Relaxed structures: PtCu

Biaxial strain was applied to PtCu in the (100) plane. Positive strain is tensile. Indices refer to the conventional cell of the ordered crystal (C2). On the cubic axes of the simpler crystal in which Pt and Cu aren't told apart, (100) is of the type {111}. The atoms and the rest of the lattice relaxed, so that the only stress is the imposed one.

PtCu (C2), relaxed in r2SCAN (VASP):
{"group": "C2", "cell": {"a": 9.338, "b": 5.384, "c": 4.602, "beta": 109.58}, "sites": [["Cu", "2a", 0, 0.498, 0], ["Cu", "2b", 0, 0.2486, 0.5], ["Cu", "4c", 0.2497, 0.5001, 0.4986], ["Pt", "2a", 0, 0.0064, 0], ["Pt", "2b", 0, 0.7357, 0.5], ["Pt", "4c", 0.2473, 0.2555, 0.9924]]}

PtCu (C2), -1.2% biaxial strain in the (100) plane, relaxed in r2SCAN (VASP):
{"group": "C2", "cell": {"a": 9.41, "b": 5.32, "c": 4.546, "beta": 109.1}, "sites": [["Cu", "2a", 0, 0.4973, 0], ["Cu", "2b", 0, 0.2488, 0.5], ["Cu", "4c", 0.2498, 0.5007, 0.4989], ["Pt", "2a", 0, 0.0062, 0], ["Pt", "2b", 0, 0.7355, 0.5], ["Pt", "4c", 0.2472, 0.2554, 0.9932]]}

PtCu (C2), -1.2% biaxial strain in the (100) plane, relaxed in PBEsol (VASP):
{"group": "C2", "cell": {"a": 9.347, "b": 5.288, "c": 4.52, "beta": 109.08}, "sites": [["Cu", "2a", 0, 0.497, 0], ["Cu", "2b", 0, 0.2489, 0.5], ["Cu", "4c", 0.2497, 0.5008, 0.4986], ["Pt", "2a", 0, 0.0054, 0], ["Pt", "2b", 0, 0.7371, 0.5], ["Pt", "4c", 0.2473, 0.255, 0.9934]]}

PtCu (C2), -2.4% biaxial strain in the (100) plane, relaxed in r2SCAN (VASP):
{"group": "C2", "cell": {"a": 9.483, "b": 5.255, "c": 4.491, "beta": 108.56}, "sites": [["Cu", "2a", 0, 0.4967, 0], ["Cu", "2b", 0, 0.249, 0.5], ["Cu", "4c", 0.2497, 0.5011, 0.499], ["Pt", "2a", 0, 0.006, 0], ["Pt", "2b", 0, 0.7355, 0.5], ["Pt", "4c", 0.2471, 0.2553, 0.9939]]}

PtCu (C2), -2.4% biaxial strain in the (100) plane, relaxed in PBEsol (VASP):
{"group": "C2", "cell": {"a": 9.418, "b": 5.223, "c": 4.465, "beta": 108.55}, "sites": [["Cu", "2a", 0, 0.4963, 0], ["Cu", "2b", 0, 0.249, 0.5], ["Cu", "4c", 0.2496, 0.5013, 0.4988], ["Pt", "2a", 0, 0.0052, 0], ["Pt", "2b", 0, 0.7368, 0.5], ["Pt", "4c", 0.2472, 0.255, 0.9941]]}

PtCu (C2), -3.6% biaxial strain in the (100) plane, relaxed in r2SCAN (VASP):
{"group": "C2", "cell": {"a": 9.558, "b": 5.191, "c": 4.436, "beta": 107.97}, "sites": [["Cu", "2a", 0, 0.496, 0], ["Cu", "2b", 0, 0.2491, 0.5], ["Cu", "4c", 0.2496, 0.5017, 0.4991], ["Pt", "2a", 0, 0.0057, 0], ["Pt", "2b", 0, 0.7354, 0.5], ["Pt", "4c", 0.2468, 0.2552, 0.9945]]}

PtCu (C2), -3.6% biaxial strain in the (100) plane, relaxed in PBEsol (VASP):
{"group": "C2", "cell": {"a": 9.491, "b": 5.159, "c": 4.41, "beta": 107.96}, "sites": [["Cu", "2a", 0, 0.4956, 0], ["Cu", "2b", 0, 0.2491, 0.5], ["Cu", "4c", 0.2495, 0.5019, 0.4989], ["Pt", "2a", 0, 0.005, 0], ["Pt", "2b", 0, 0.7366, 0.5], ["Pt", "4c", 0.247, 0.255, 0.9947]]}

PtCu (C2), -3.6% biaxial strain in the (100) plane, other dimensions held, relaxed in r2SCAN (VASP):
{"group": "C2", "cell": {"a": 9.301, "b": 5.191, "c": 4.436, "beta": 108.92}, "sites": [["Cu", "2a", 0, 0.4967, 0], ["Cu", "2b", 0, 0.2486, 0.5], ["Cu", "4c", 0.2491, 0.5008, 0.4974], ["Pt", "2a", 0, 0.0064, 0], ["Pt", "2b", 0, 0.7349, 0.5], ["Pt", "4c", 0.2467, 0.2559, 0.9919]]}

PtCu (C2), -3.6% biaxial strain in the (100) plane, other dimensions held, relaxed in PBEsol (VASP):
{"group": "C2", "cell": {"a": 9.241, "b": 5.159, "c": 4.41, "beta": 108.91}, "sites": [["Cu", "2a", 0, 0.4964, 0], ["Cu", "2b", 0, 0.2488, 0.5], ["Cu", "4c", 0.2491, 0.5009, 0.4974], ["Pt", "2a", 0, 0.0058, 0], ["Pt", "2b", 0, 0.7361, 0.5], ["Pt", "4c", 0.2468, 0.2556, 0.9921]]}
